Relaxed structures: Ca4GeS5

In Ca4GeS5, every Ca atom was replaced by Mg or Ba. Each began in the structure of Ca4GeS5, and the atoms and the lattice relaxed within its symmetry.

Ca4GeS5 (I4), relaxed in vdW-DF-cx (SIESTA):
{"group": "I4", "cell": {"a": 8.919, "c": 5.644}, "sites": [["Ca", "8c", 0.1011, 0.2996, 0.0001], ["Ge", "2a", 0, 0, 0.4811], ["S", "2a", 0, 0, 0.0308], ["S", "8c", 0.0994, 0.2983, 0.4993]]}

Mg4GeS5 (I4), relaxed in r2SCAN (our DFT code):
{"group": "I4", "cell": {"a": 8.309, "c": 5.28}, "sites": [["Ge", "2a", 0, 0, 0.4858], ["Mg", "8c", 0.1036, 0.301, 0.9997], ["S", "2a", 0, 0, 0.0225], ["S", "8c", 0.1039, 0.3068, 0.5005]]}

Ba4GeS5 (I4), unstable to distortion according to a learned potential, relaxed in r2SCAN (our DFT code):
{"group": "I4", "cell": {"a": 9.91, "c": 6.371}, "sites": [["Ba", "8c", 0.1011, 0.299, 0.9951], ["Ge", "2a", 0, 0, 0.4576], ["S", "2a", 0, 0, 0.0959], ["S", "8c", 0.0954, 0.2903, 0.4939]]}

Ba4GeS5 (I4), unstable to distortion according to a learned potential, relaxed in vdW-DF-cx (SIESTA):
{"group": "I4", "cell": {"a": 9.821, "c": 6.318}, "sites": [["Ba", "8c", 0.0996, 0.2982, 0.9947], ["Ge", "2a", 0, 0, 0.467], ["S", "2a", 0, 0, 0.0853], ["S", "8c", 0.0948, 0.2883, 0.4946]]}
